Relaxed structures: Pb3CdS4

In Pb3CdS4, every Cd atom was replaced by Be, Mg, Zn or Hg. Each began in the structure of Pb3CdS4, and the atoms and the lattice relaxed within its symmetry.

Pb3CdS4 (P4/mmm), unstable to distortion according to a learned potential, relaxed in revTPSS (VASP):
{"group": "P4/mmm", "cell": {"a": 4.163, "c": 11.623}, "sites": [["Cd", "1c", 0.5, 0.5, 0], ["Pb", "1d", 0.5, 0.5, 0.5], ["Pb", "2g", 0, 0, 0.2414], ["S", "1a", 0, 0, 0], ["S", "1b", 0, 0, 0.5], ["S", "2h", 0.5, 0.5, 0.2315]]}

Pb3CdS4 (P4/mmm), unstable to distortion according to a learned potential, relaxed in MS-B86bl (VASP):
{"group": "P4/mmm", "cell": {"a": 4.187, "c": 11.678}, "sites": [["Cd", "1c", 0.5, 0.5, 0], ["Pb", "1d", 0.5, 0.5, 0.5], ["Pb", "2g", 0, 0, 0.2403], ["S", "1a", 0, 0, 0], ["S", "1b", 0, 0, 0.5], ["S", "2h", 0.5, 0.5, 0.231]]}

Pb3CdS4 (P4/mmm), unstable to distortion according to a learned potential, relaxed in LDA (SIESTA):
{"group": "P4/mmm", "cell": {"a": 4.096, "c": 11.446}, "sites": [["Cd", "1c", 0.5, 0.5, 0], ["Pb", "1d", 0.5, 0.5, 0.5], ["Pb", "2g", 0, 0, 0.2424], ["S", "1a", 0, 0, 0], ["S", "1b", 0, 0, 0.5], ["S", "2h", 0.5, 0.5, 0.2318]]}

Pb3BeS4 (P4/mmm), unstable to distortion according to a learned potential, relaxed in PBEsol (Quantum ESPRESSO):
{"group": "P4/mmm", "cell": {"a": 4.059, "c": 11.398}, "sites": [["Be", "1c", 0.5, 0.5, 0], ["Pb", "1d", 0.5, 0.5, 0.5], ["Pb", "2g", 0, 0, 0.2275], ["S", "1a", 0, 0, 0], ["S", "1b", 0, 0, 0.5], ["S", "2h", 0.5, 0.5, 0.1871]]}

Pb3BeS4 (P4/mmm), unstable to distortion according to a learned potential, relaxed in MS-B86bl (VASP):
{"group": "P4/mmm", "cell": {"a": 4.135, "c": 11.864}, "sites": [["Be", "1c", 0.5, 0.5, 0], ["Pb", "1d", 0.5, 0.5, 0.5], ["Pb", "2g", 0, 0, 0.2182], ["S", "1a", 0, 0, 0], ["S", "1b", 0, 0, 0.5], ["S", "2h", 0.5, 0.5, 0.1776]]}

Pb3MgS4 (P4/mmm), unstable to distortion according to a learned potential, relaxed in PBEsol (Quantum ESPRESSO):
{"group": "P4/mmm", "cell": {"a": 4.093, "c": 11.457}, "sites": [["Mg", "1c", 0.5, 0.5, 0], ["Pb", "1d", 0.5, 0.5, 0.5], ["Pb", "2g", 0, 0, 0.2406], ["S", "1a", 0, 0, 0], ["S", "1b", 0, 0, 0.5], ["S", "2h", 0.5, 0.5, 0.2262]]}

Pb3MgS4 (P4/mmm), unstable to distortion according to a learned potential, relaxed in MS-B86bl (VASP):
{"group": "P4/mmm", "cell": {"a": 4.157, "c": 11.652}, "sites": [["Mg", "1c", 0.5, 0.5, 0], ["Pb", "1d", 0.5, 0.5, 0.5], ["Pb", "2g", 0, 0, 0.2383], ["S", "1a", 0, 0, 0], ["S", "1b", 0, 0, 0.5], ["S", "2h", 0.5, 0.5, 0.223]]}

Pb3ZnS4 (P4/mmm), unstable to distortion according to a learned potential, relaxed in PBEsol (Quantum ESPRESSO):
{"group": "P4/mmm", "cell": {"a": 4.09, "c": 11.333}, "sites": [["Pb", "1d", 0.5, 0.5, 0.5], ["Pb", "2g", 0, 0, 0.2353], ["S", "1a", 0, 0, 0], ["S", "1b", 0, 0, 0.5], ["S", "2h", 0.5, 0.5, 0.2128], ["Zn", "1c", 0.5, 0.5, 0]]}

Pb3ZnS4 (P4/mmm), unstable to distortion according to a learned potential, relaxed in MS-B86bl (VASP):
{"group": "P4/mmm", "cell": {"a": 4.166, "c": 11.555}, "sites": [["Pb", "1d", 0.5, 0.5, 0.5], ["Pb", "2g", 0, 0, 0.2318], ["S", "1a", 0, 0, 0], ["S", "1b", 0, 0, 0.5], ["S", "2h", 0.5, 0.5, 0.2094], ["Zn", "1c", 0.5, 0.5, 0]]}

Pb3HgS4 (P4/mmm), unstable to distortion according to a learned potential, relaxed in PBEsol (Quantum ESPRESSO):
{"group": "P4/mmm", "cell": {"a": 4.12, "c": 11.489}, "sites": [["Hg", "1c", 0.5, 0.5, 0], ["Pb", "1d", 0.5, 0.5, 0.5], ["Pb", "2g", 0, 0, 0.2424], ["S", "1a", 0, 0, 0], ["S", "1b", 0, 0, 0.5], ["S", "2h", 0.5, 0.5, 0.2377]]}

Pb3HgS4 (P4/mmm), unstable to distortion according to a learned potential, relaxed in revTPSS (VASP):
{"group": "P4/mmm", "cell": {"a": 4.176, "c": 11.621}, "sites": [["Hg", "1c", 0.5, 0.5, 0], ["Pb", "1d", 0.5, 0.5, 0.5], ["Pb", "2g", 0, 0, 0.2418], ["S", "1a", 0, 0, 0], ["S", "1b", 0, 0, 0.5], ["S", "2h", 0.5, 0.5, 0.236]]}

Pb3HgS4 (P4/mmm), unstable to distortion according to a learned potential, relaxed in MS-B86bl (VASP):
{"group": "P4/mmm", "cell": {"a": 4.203, "c": 11.652}, "sites": [["Hg", "1c", 0.5, 0.5, 0], ["Pb", "1d", 0.5, 0.5, 0.5], ["Pb", "2g", 0, 0, 0.2404], ["S", "1a", 0, 0, 0], ["S", "1b", 0, 0, 0.5], ["S", "2h", 0.5, 0.5, 0.2347]]}

Pb3HgS4 (P4/mmm), unstable to distortion according to a learned potential, relaxed in LDA (SIESTA):
{"group": "P4/mmm", "cell": {"a": 4.099, "c": 11.46}, "sites": [["Hg", "1c", 0.5, 0.5, 0], ["Pb", "1d", 0.5, 0.5, 0.5], ["Pb", "2g", 0, 0, 0.2432], ["S", "1a", 0, 0, 0], ["S", "1b", 0, 0, 0.5], ["S", "2h", 0.5, 0.5, 0.2355]]}

Pb3ZnS4 (P4/mmm), held on the lattice of Pb3CdS4, relaxed in r2SCAN (VASP):
{"group": "P4/mmm", "cell": {"a": 4.164, "c": 11.662}, "sites": [["Pb", "1d", 0.5, 0.5, 0.5], ["Pb", "2g", 0, 0, 0.2296], ["S", "1a", 0, 0, 0], ["S", "1b", 0, 0, 0.5], ["S", "2h", 0.5, 0.5, 0.2061], ["Zn", "1c", 0.5, 0.5, 0]]}

Pb3ZnS4 (P4/mmm), held on the lattice of Pb3CdS4, relaxed in PBEsol (Quantum ESPRESSO):
{"group": "P4/mmm", "cell": {"a": 4.109, "c": 11.514}, "sites": [["Pb", "1d", 0.5, 0.5, 0.5], ["Pb", "2g", 0, 0, 0.2329], ["S", "1a", 0, 0, 0], ["S", "1b", 0, 0, 0.5], ["S", "2h", 0.5, 0.5, 0.2095], ["Zn", "1c", 0.5, 0.5, 0]]}

Pb3ZnS4 (P4/mmm), held on the lattice of Pb3CdS4, relaxed in MS-B86bl (VASP):
{"group": "P4/mmm", "cell": {"a": 4.184, "c": 11.71}, "sites": [["Pb", "1d", 0.5, 0.5, 0.5], ["Pb", "2g", 0, 0, 0.2292], ["S", "1a", 0, 0, 0], ["S", "1b", 0, 0, 0.5], ["S", "2h", 0.5, 0.5, 0.2064], ["Zn", "1c", 0.5, 0.5, 0]]}
